Relaxed structures: Mn4FeNi15

The amount of Al in Mn4FeNi15 was varied, by putting it in place of one Ni atom (site 1 of 6) in cells of 40 and 20 atoms. In each cell the atoms and the lattice relaxed.

Al substituting for Ni (site 1 of 6) in Mn4FeNi15 (P4/mmm), 3.33% Al, spin-polarized, relaxed in PBEsol:
{"group": "I4/mmm", "cell": {"a": 4.975, "c": 34.944}, "sites": [["Al", "2a", 0, 0, 0], ["Fe", "4c", 0, 0.5, 0], ["Mn", "8g", 0, 0.5, 0.1005], ["Mn", "8g", 0, 0.5, 0.2002], ["Ni", "2b", 0, 0, 0.5], ["Ni", "4e", 0, 0, 0.0995], ["Ni", "4e", 0, 0, 0.2], ["Ni", "4e", 0, 0, 0.3], ["Ni", "4e", 0, 0, 0.4], ["Ni", "8f", 0.25, 0.25, 0.25], ["Ni", "16m", 0.2482, 0.2482, 0.4506], ["Ni", "16m", 0.2499, 0.2499, 0.1501]]}

Al substituting for Ni (site 1 of 6) in Mn4FeNi15 (P4/mmm), 3.33% Al, spin-polarized, relaxed in r2SCAN:
{"group": "I4/mmm", "cell": {"a": 5.052, "c": 35.08}, "sites": [["Al", "2a", 0, 0, 0], ["Fe", "4c", 0, 0.5, 0], ["Mn", "8g", 0, 0.5, 0.0999], ["Mn", "8g", 0, 0.5, 0.1999], ["Ni", "2b", 0, 0, 0.5], ["Ni", "4e", 0, 0, 0.0986], ["Ni", "4e", 0, 0, 0.1997], ["Ni", "4e", 0, 0, 0.3002], ["Ni", "4e", 0, 0, 0.4006], ["Ni", "8f", 0.25, 0.25, 0.25], ["Ni", "16m", 0.2483, 0.2483, 0.4512], ["Ni", "16m", 0.2498, 0.2498, 0.1496]]}

Al substituting for Ni (site 1 of 6) in Mn4FeNi15 (P4/mmm), 6.67% Al, spin-polarized, relaxed in PBEsol:
{"group": "P4/mmm", "cell": {"a": 3.538, "c": 17.417}, "sites": [["Al", "1c", 0.5, 0.5, 0], ["Fe", "1a", 0, 0, 0], ["Mn", "2g", 0, 0, 0.2024], ["Mn", "2g", 0, 0, 0.4008], ["Ni", "2e", 0, 0.5, 0.5], ["Ni", "2h", 0.5, 0.5, 0.2001], ["Ni", "2h", 0.5, 0.5, 0.4002], ["Ni", "4i", 0, 0.5, 0.1001], ["Ni", "4i", 0, 0.5, 0.3009]]}

Al substituting for Ni (site 1 of 6) in Mn4FeNi15 (P4/mmm), 6.67% Al, spin-polarized, relaxed in r2SCAN:
{"group": "P4/mmm", "cell": {"a": 3.598, "c": 17.409}, "sites": [["Al", "1c", 0.5, 0.5, 0], ["Fe", "1a", 0, 0, 0], ["Mn", "2g", 0, 0, 0.2008], ["Mn", "2g", 0, 0, 0.4], ["Ni", "2e", 0, 0.5, 0.5], ["Ni", "2h", 0.5, 0.5, 0.1983], ["Ni", "2h", 0.5, 0.5, 0.3996], ["Ni", "4i", 0, 0.5, 0.0977], ["Ni", "4i", 0, 0.5, 0.2996]]}

Al substituting for Ni (site 1 of 6) in Mn4FeNi15 (P4/mmm), 6.67% Al, spin-polarized, relaxed in HSE06 (doubtful):
{"group": "P4/mmm", "cell": {"a": 3.675, "c": 17.33}, "sites": [["Al", "1c", 0.5, 0.5, 0], ["Fe", "1a", 0, 0, 0], ["Mn", "2g", 0, 0, 0.1989], ["Mn", "2g", 0, 0, 0.3992], ["Ni", "2e", 0, 0.5, 0.5], ["Ni", "2h", 0.5, 0.5, 0.1954], ["Ni", "2h", 0.5, 0.5, 0.3992], ["Ni", "4i", 0, 0.5, 0.0944], ["Ni", "4i", 0, 0.5, 0.298]]}
